Relaxed structures: InS

In InS, one In atom in 16 was replaced by Zr or Hf. All runs used one cell of 32 atoms, in which the atoms and the lattice relaxed.

Zr substituting for In in InS (Pnnm), 1 in 16, relaxed in r2SCAN:
32
Lattice="-8.1005 0.0017 0 4.0503 -0.0008 8.0015 -0.0032 11.3856 0" pbc="T T T"
In -3.944 1.332 0
Zr -8.074 1.89 0
S -4.005 3.906 0
S -0.011 4.311 0
S -3.994 7.336 0
S -0.012 7.57 0
In -4.242 9.878 0
In -0.204 10.168 0
S -6.236 1.742 1.802
S -1.843 1.728 1.822
In -5.725 4.318 1.973
In -6.392 7.088 1.963
In -2.271 7.119 2.025
S -5.986 9.62 2.032
In -1.792 4.327 2.096
S -2.065 9.652 2.115
In 0.069 1.296 3.706
S -4.027 3.823 3.942
In -4.182 9.869 3.904
S -4.035 7.319 4.041
S 0.015 7.319 3.961
S 0.023 3.822 4.06
In -0.131 9.868 4.097
In -3.981 1.297 4.296
In 2.259 4.326 5.906
S 1.985 9.651 5.886
In -1.675 4.317 6.028
In -2.341 7.087 6.039
In 1.779 7.119 5.977
S -1.936 9.619 5.969
S -2.186 1.741 6.2
S 2.207 1.727 6.18

Zr substituting for In in InS (Pnnm), 1 in 16, relaxed in PBEsol:
32
Lattice="-7.8988 0.0142 0 3.9494 -0.0071 7.8793 -0.0207 11.3455 0" pbc="T T T"
In -3.948 1.344 0
Zr -0.007 1.91 0
S -3.928 3.919 0
S -7.893 4.336 0
S -3.969 7.298 0
S -0.034 7.548 0
In -3.982 9.854 0
In -0.021 10.164 0
S -6.075 1.696 1.794
S -1.832 1.67 1.798
In -6.098 7.095 1.948
In -5.752 4.291 1.979
In -1.922 4.281 2.017
In -2.079 7.099 1.969
S -5.887 9.644 2.037
S -2.04 9.651 2.042
In 0.01 1.303 3.756
S -3.936 3.85 3.914
S -0.028 7.263 3.915
In -3.978 9.827 3.891
S 0.014 3.843 3.965
S -3.978 7.27 3.964
In -0.029 9.82 3.988
In -3.939 1.31 4.123
S -1.937 9.637 5.843
S 1.91 9.644 5.838
In -1.803 4.284 5.9
In 2.028 4.273 5.862
In -2.149 7.088 5.932
In 1.87 7.092 5.91
S -2.126 1.689 6.085
S 2.118 1.663 6.082

Zr substituting for In in InS (Pnnm), 1 in 16, relaxed in r2SCAN+SOC:
32
Lattice="-8.1192 -0.0002 0 4.0596 0.0001 8.0032 -0.0006 11.3656 0" pbc="T T T"
In -3.933 1.328 0
Zr -8.087 1.88 0
S -4.014 3.899 0
S -0.014 4.305 0
S -3.995 7.323 0
S -0.009 7.557 0
In -4.269 9.86 0
In -0.231 10.149 0
S -6.251 1.738 1.801
S -1.844 1.727 1.823
In -5.727 4.309 1.972
In -6.415 7.071 1.962
In -2.284 7.105 2.027
S -5.995 9.6 2.028
In -1.781 4.322 2.098
S -2.064 9.633 2.12
In 0.076 1.294 3.701
S -4.036 3.817 3.941
In -4.203 9.852 3.902
S -4.038 7.307 4.042
S 0.022 7.307 3.962
S 0.024 3.817 4.062
In -0.144 9.852 4.101
In -3.984 1.294 4.302
In 2.278 4.322 5.905
S 1.996 9.633 5.883
In -1.668 4.309 6.031
In -2.355 7.071 6.041
In 1.776 7.105 5.977
S -1.936 9.6 5.975
S -2.192 1.738 6.202
S 2.215 1.727 6.18

Zr substituting for In in InS (Pnnm), 1 in 16, relaxed in HSE06 (doubtful: it relaxed to a cell whose proportions differ from the given one's by over 8%):
32
Lattice="-8.5807 -0.0167 0 4.2904 0.0083 8.0403 0.0224 11.1258 0" pbc="T T T"
In -3.879 1.28 0
Zr -8.487 1.836 0
S -4.26 3.82 0
S -0.029 4.269 0
S -4.148 7.121 0
S -8.497 7.377 0
In -4.635 9.628 0
In -0.387 9.929 0
S -6.697 1.734 1.803
S -1.863 1.741 1.806
In -5.902 4.213 1.946
In -6.906 6.876 1.956
In -2.567 6.934 2.029
S -6.262 9.337 2.013
In -1.645 4.283 2.135
S -2.098 9.386 2.076
In 0.097 1.256 3.623
S -4.299 3.731 3.909
S 0.115 7.152 3.987
In -4.697 9.616 3.997
In -0.406 9.624 4.043
S -0.009 3.74 4.131
S -4.176 7.144 4.053
In -4.193 1.248 4.417
In 2.645 4.291 5.906
In 1.723 6.943 6.011
S -1.972 9.345 6.027
S 2.192 9.395 5.965
In -1.612 4.222 6.094
In -2.616 6.884 6.085
S -2.406 1.743 6.237
S 2.427 1.75 6.235

Hf substituting for In in InS (Pnnm), 1 in 16, relaxed in r2SCAN:
32
Lattice="-8.0937 0.0047 0 4.0468 -0.0024 8.0062 -0.0072 11.3802 0" pbc="T T T"
In -3.956 1.329 0
Hf -8.077 1.893 0
S -4.005 3.901 0
S -0.01 4.296 0
S -3.995 7.327 0
S -0.013 7.572 0
In -4.222 9.87 0
In -0.186 10.178 0
S -6.256 1.746 1.784
S -1.828 1.725 1.801
In -5.73 4.32 1.969
In -6.384 7.089 1.965
In -2.263 7.12 2.024
S -5.983 9.62 2.031
In -1.794 4.328 2.097
S -2.065 9.653 2.11
In 0.056 1.291 3.691
S -4.03 3.815 3.936
In -4.173 9.866 3.899
S -4.033 7.319 4.041
S 0.014 7.317 3.965
S 0.017 3.813 4.07
In -0.126 9.864 4.107
In -3.991 1.294 4.315
In 2.252 4.326 5.909
S 1.982 9.65 5.896
In -1.683 4.317 6.037
In -2.337 7.087 6.041
In 1.784 7.118 5.983
S -1.936 9.618 5.975
S -2.209 1.743 6.223
S 2.219 1.723 6.206

Hf substituting for In in InS (Pnnm), 1 in 16, relaxed in PBEsol:
32
Lattice="-7.899 0.0147 0 3.9495 -0.0074 7.8844 -0.0211 11.3345 0" pbc="T T T"
In -3.949 1.339 0
Hf -0.006 1.901 0
S -3.928 3.913 0
S -7.891 4.316 0
S -3.969 7.287 0
S -0.035 7.542 0
In -3.986 9.842 0
In -0.025 10.163 0
S -6.091 1.696 1.777
S -1.815 1.672 1.78
In -5.748 4.291 1.978
In -1.909 4.281 2.02
In -6.106 7.091 1.951
In -2.085 7.094 1.971
S -5.89 9.638 2.035
S -2.038 9.644 2.041
In 0.011 1.298 3.738
S -3.934 3.84 3.91
S -0.03 7.257 3.921
In -3.982 9.819 3.884
S 0.016 3.833 3.974
S -3.979 7.264 3.964
In -0.032 9.812 4
In -3.939 1.306 4.146
S -1.941 9.63 5.849
S 1.911 9.637 5.843
In -1.799 4.283 5.907
In 2.04 4.274 5.864
In -2.157 7.084 5.934
In 1.864 7.086 5.914
S -2.141 1.689 6.108
S 2.135 1.665 6.104

Hf substituting for In in InS (Pnnm), 1 in 16, relaxed in r2SCAN+SOC:
32
Lattice="-8.107 0.0033 0 4.0535 -0.0016 8.0076 -0.0052 11.3628 0" pbc="T T T"
In -3.95 1.325 0
Hf -8.088 1.887 0
S -4.01 3.895 0
S -0.011 4.29 0
S -3.994 7.314 0
S -0.011 7.561 0
In -4.246 9.853 0
In -0.205 10.162 0
S -6.267 1.742 1.781
S -1.827 1.723 1.8
In -5.727 4.312 1.968
In -6.405 7.075 1.964
In -2.277 7.109 2.026
S -5.989 9.603 2.027
In -1.78 4.323 2.1
S -2.064 9.638 2.114
In 0.063 1.289 3.685
S -4.035 3.808 3.935
In -4.191 9.852 3.897
S -4.035 7.308 4.042
S 0.018 7.306 3.966
S 0.019 3.807 4.073
In -0.137 9.85 4.111
In -3.99 1.291 4.322
In 2.273 4.322 5.907
S 1.99 9.636 5.894
In -1.673 4.31 6.04
In -2.351 7.073 6.043
In 1.776 7.107 5.982
S -1.935 9.601 5.98
S -2.214 1.74 6.226
S 2.227 1.722 6.207

Hf substituting for In in InS (Pnnm), 1 in 16, relaxed in HSE06 (doubtful: it relaxed to a cell whose proportions differ from the given one's by over 8%):
32
Lattice="-8.5736 -0.0139 0 4.2868 0.0069 8.044 0.0183 11.1269 0" pbc="T T T"
In -3.898 1.279 0
Hf -8.498 1.843 0
S -4.259 3.821 0
S -0.02 4.267 0
S -4.15 7.108 0
S -8.491 7.384 0
In -4.624 9.619 0
In -0.371 9.937 0
S -6.711 1.738 1.788
S -1.852 1.744 1.791
In -5.903 4.217 1.943
In -6.901 6.881 1.958
In -2.565 6.939 2.027
S -6.259 9.341 2.013
In -1.636 4.29 2.136
S -2.096 9.391 2.07
In 0.089 1.253 3.616
S -4.301 3.728 3.905
S 0.114 7.151 3.993
In -4.692 9.616 3.997
In -0.405 9.623 4.047
S -0.014 3.735 4.139
S -4.173 7.144 4.051
In -4.198 1.246 4.428
In 2.651 4.297 5.908
In 1.722 6.946 6.017
S -1.972 9.348 6.031
S 2.191 9.398 5.974
In -1.616 4.224 6.101
In -2.615 6.888 6.086
S -2.424 1.745 6.256
S 2.435 1.751 6.253
